Relaxed structures: Y8GaGe3Te4

In Y8GaGe3Te4, one Ge atom in 6 was replaced by Si, As or Sn. All runs used one cell of 32 atoms, in which the atoms and the lattice relaxed.

Y8GaGe3Te4 (R-3m), relaxed in r2SCAN:
{"group": "R-3m", "cell": {"a": 8.46, "c": 21.49}, "sites": [["Ga", "3a", 0, 0, 0], ["Ge", "9e", 0, 0.5, 0], ["Te", "3b", 0, 0, 0.5], ["Te", "9d", 0, 0.5, 0.5], ["Y", "6c", 0, 0, 0.2611], ["Y", "18h", 0.0024, 0.5012, 0.2589]]}

Y8GaGe3Te4 (R-3m), relaxed in PBEsol:
{"group": "R-3m", "cell": {"a": 8.329, "c": 21.161}, "sites": [["Ga", "3a", 0, 0, 0], ["Ge", "9e", 0, 0.5, 0], ["Te", "3b", 0, 0, 0.5], ["Te", "9d", 0, 0.5, 0.5], ["Y", "6c", 0, 0, 0.26], ["Y", "18h", 0.0032, 0.5016, 0.2577]]}

Y8GaGe3Te4 (R-3m), relaxed in HSE06:
{"group": "R-3m", "cell": {"a": 8.432, "c": 21.492}, "sites": [["Ga", "3a", 0, 0, 0], ["Ge", "9e", 0, 0.5, 0], ["Te", "3b", 0, 0, 0.5], ["Te", "9d", 0, 0.5, 0.5], ["Y", "6c", 0, 0, 0.2611], ["Y", "18h", 0.0029, 0.5015, 0.2584]]}

Si substituting for Ge in Y8GaGe3Te4 (R-3m), 1 in 6, relaxed in r2SCAN:
{"group": "C2/m", "cell": {"a": 14.643, "b": 8.457, "c": 15.137, "beta": 108.83}, "sites": [["Ga", "2a", 0, 0, 0], ["Ga", "2d", 0, 0.5, 0.5], ["Ge", "2b", 0, 0.5, 0], ["Ge", "4e", 0.25, 0.25, 0], ["Ge", "4f", 0.25, 0.25, 0.5], ["Si", "2c", 0, 0, 0.5], ["Te", "4i", 0.2499, 0.5, 0.7498], ["Te", "4i", 0.25, 0, 0.75], ["Te", "8j", 0, 0.25, 0.25], ["Y", "4i", 0.1302, 0, 0.3918], ["Y", "4i", 0.1306, 0.5, 0.8916], ["Y", "4i", 0.1306, 0, 0.8883], ["Y", "4i", 0.1307, 0.5, 0.3883], ["Y", "8j", 0.1209, 0.2475, 0.6115], ["Y", "8j", 0.1213, 0.2517, 0.1118]]}

Si substituting for Ge in Y8GaGe3Te4 (R-3m), 1 in 6, relaxed in PBEsol:
{"group": "C2/m", "cell": {"a": 14.413, "b": 8.324, "c": 14.909, "beta": 108.82}, "sites": [["Ga", "2a", 0, 0, 0], ["Ga", "2d", 0, 0.5, 0.5], ["Ge", "2b", 0, 0.5, 0], ["Ge", "4e", 0.25, 0.25, 0], ["Ge", "4f", 0.25, 0.25, 0.5], ["Si", "2c", 0, 0, 0.5], ["Te", "4i", 0.2498, 0.5, 0.7496], ["Te", "4i", 0.25, 0, 0.75], ["Te", "8j", 0, 0.25, 0.25], ["Y", "4i", 0.1295, 0, 0.3902], ["Y", "4i", 0.13, 0.5, 0.8898], ["Y", "4i", 0.1304, 0, 0.8866], ["Y", "4i", 0.1305, 0.5, 0.3866], ["Y", "8j", 0.1215, 0.2467, 0.6131], ["Y", "8j", 0.122, 0.2523, 0.1136]]}

Si substituting for Ge in Y8GaGe3Te4 (R-3m), 1 in 6, relaxed in HSE06:
{"group": "C2/m", "cell": {"a": 14.583, "b": 8.433, "c": 15.134, "beta": 108.78}, "sites": [["Ga", "2a", 0, 0, 0], ["Ga", "2d", 0, 0.5, 0.5], ["Ge", "2b", 0, 0.5, 0], ["Ge", "4e", 0.25, 0.25, 0], ["Ge", "4f", 0.25, 0.25, 0.5], ["Si", "2c", 0, 0, 0.5], ["Te", "4i", 0.2498, 0.5, 0.7496], ["Te", "4i", 0.2499, 0, 0.75], ["Te", "8j", 0, 0.25, 0.25], ["Y", "4i", 0.1301, 0, 0.392], ["Y", "4i", 0.1306, 0.5, 0.8916], ["Y", "4i", 0.1306, 0, 0.8875], ["Y", "4i", 0.1307, 0.5, 0.3875], ["Y", "8j", 0.121, 0.2467, 0.612], ["Y", "8j", 0.1216, 0.2521, 0.1125]]}

As substituting for Ge in Y8GaGe3Te4 (R-3m), 1 in 6, relaxed in r2SCAN:
{"group": "C2/m", "cell": {"a": 14.647, "b": 8.48, "c": 15.09, "beta": 108.92}, "sites": [["As", "2c", 0, 0, 0.5], ["Ga", "2a", 0, 0, 0], ["Ga", "2d", 0, 0.5, 0.5], ["Ge", "2b", 0, 0.5, 0], ["Ge", "4e", 0.25, 0.25, 0], ["Ge", "4f", 0.25, 0.25, 0.5], ["Te", "4i", 0.2492, 0, 0.7486], ["Te", "4i", 0.25, 0, 0.2499], ["Te", "8j", 0.0001, 0.2491, 0.2508], ["Y", "4i", 0.1294, 0.5, 0.3887], ["Y", "4i", 0.1306, 0.5, 0.892], ["Y", "4i", 0.1306, 0, 0.8882], ["Y", "4i", 0.1324, 0, 0.3915], ["Y", "8j", 0.1205, 0.2521, 0.6103], ["Y", "8j", 0.1212, 0.2519, 0.1116]]}

As substituting for Ge in Y8GaGe3Te4 (R-3m), 1 in 6, relaxed in PBEsol:
{"group": "C2/m", "cell": {"a": 14.412, "b": 8.351, "c": 14.862, "beta": 108.94}, "sites": [["As", "2c", 0, 0, 0.5], ["Ga", "2a", 0, 0, 0], ["Ga", "2d", 0, 0.5, 0.5], ["Ge", "2b", 0, 0.5, 0], ["Ge", "4e", 0.25, 0.25, 0], ["Ge", "4f", 0.25, 0.25, 0.5], ["Te", "4i", 0.2493, 0, 0.7488], ["Te", "4i", 0.25, 0, 0.2498], ["Te", "8j", 0.0001, 0.2493, 0.2506], ["Y", "4i", 0.1295, 0.5, 0.387], ["Y", "4i", 0.1301, 0.5, 0.8902], ["Y", "4i", 0.1306, 0, 0.8866], ["Y", "4i", 0.1313, 0, 0.3902], ["Y", "8j", 0.1211, 0.2501, 0.6119], ["Y", "8j", 0.1221, 0.2525, 0.1134]]}

As substituting for Ge in Y8GaGe3Te4 (R-3m), 1 in 6, relaxed in HSE06:
{"group": "C2/m", "cell": {"a": 14.613, "b": 8.459, "c": 15.058, "beta": 108.91}, "sites": [["As", "2c", 0, 0, 0.5], ["Ga", "2a", 0, 0, 0], ["Ga", "2d", 0, 0.5, 0.5], ["Ge", "2b", 0, 0.5, 0], ["Ge", "4e", 0.25, 0.25, 0], ["Ge", "4f", 0.25, 0.25, 0.5], ["Te", "4i", 0.2491, 0, 0.7484], ["Te", "4i", 0.25, 0, 0.2499], ["Te", "8j", 0.0001, 0.249, 0.2509], ["Y", "4i", 0.1294, 0.5, 0.3886], ["Y", "4i", 0.1306, 0.5, 0.8918], ["Y", "4i", 0.1308, 0, 0.8875], ["Y", "4i", 0.1324, 0, 0.3915], ["Y", "8j", 0.1204, 0.252, 0.6103], ["Y", "8j", 0.1217, 0.2524, 0.1125]]}

Sn substituting for Ge in Y8GaGe3Te4 (R-3m), 1 in 6, relaxed in r2SCAN:
{"group": "C2/m", "cell": {"a": 14.76, "b": 8.477, "c": 15.164, "beta": 108.79}, "sites": [["Ga", "2a", 0, 0, 0], ["Ga", "2d", 0, 0.5, 0.5], ["Ge", "2b", 0, 0.5, 0], ["Ge", "4e", 0.25, 0.25, 0], ["Ge", "4f", 0.25, 0.25, 0.5], ["Sn", "2c", 0, 0, 0.5], ["Te", "4i", 0.2482, 0, 0.2457], ["Te", "4i", 0.2493, 0.5, 0.2492], ["Te", "8j", 0.0001, 0.2504, 0.7504], ["Y", "4i", 0.1301, 0.5, 0.8926], ["Y", "4i", 0.1307, 0, 0.8888], ["Y", "4i", 0.1307, 0.5, 0.3888], ["Y", "4i", 0.1347, 0, 0.3879], ["Y", "8j", 0.1202, 0.2528, 0.1105], ["Y", "8j", 0.1257, 0.2559, 0.6158]]}

Sn substituting for Ge in Y8GaGe3Te4 (R-3m), 1 in 6, relaxed in PBEsol:
{"group": "C2/m", "cell": {"a": 14.506, "b": 8.351, "c": 14.942, "beta": 108.79}, "sites": [["Ga", "2a", 0, 0, 0], ["Ga", "2d", 0, 0.5, 0.5], ["Ge", "2b", 0, 0.5, 0], ["Ge", "4e", 0.25, 0.25, 0], ["Ge", "4f", 0.25, 0.25, 0.5], ["Sn", "2c", 0, 0, 0.5], ["Te", "4i", 0.248, 0, 0.2449], ["Te", "4i", 0.2494, 0.5, 0.2494], ["Te", "8j", 0.0001, 0.2503, 0.7504], ["Y", "4i", 0.1295, 0.5, 0.891], ["Y", "4i", 0.1305, 0.5, 0.387], ["Y", "4i", 0.1306, 0, 0.887], ["Y", "4i", 0.1342, 0, 0.3857], ["Y", "8j", 0.1209, 0.2537, 0.1122], ["Y", "8j", 0.1264, 0.2557, 0.6178]]}

Sn substituting for Ge in Y8GaGe3Te4 (R-3m), 1 in 6, relaxed in HSE06:
{"group": "C2/m", "cell": {"a": 14.739, "b": 8.435, "c": 15.152, "beta": 108.68}, "sites": [["Ga", "2a", 0, 0, 0], ["Ga", "2d", 0, 0.5, 0.5], ["Ge", "2b", 0, 0.5, 0], ["Ge", "4e", 0.25, 0.25, 0], ["Ge", "4f", 0.25, 0.25, 0.5], ["Sn", "2c", 0, 0, 0.5], ["Te", "4i", 0.2482, 0, 0.2456], ["Te", "4i", 0.2492, 0.5, 0.2493], ["Te", "8j", 0.0001, 0.2504, 0.7504], ["Y", "4i", 0.13, 0.5, 0.8926], ["Y", "4i", 0.1309, 0.5, 0.3883], ["Y", "4i", 0.1309, 0, 0.8882], ["Y", "4i", 0.1346, 0, 0.388], ["Y", "8j", 0.1208, 0.2531, 0.1113], ["Y", "8j", 0.1261, 0.2556, 0.6164]]}
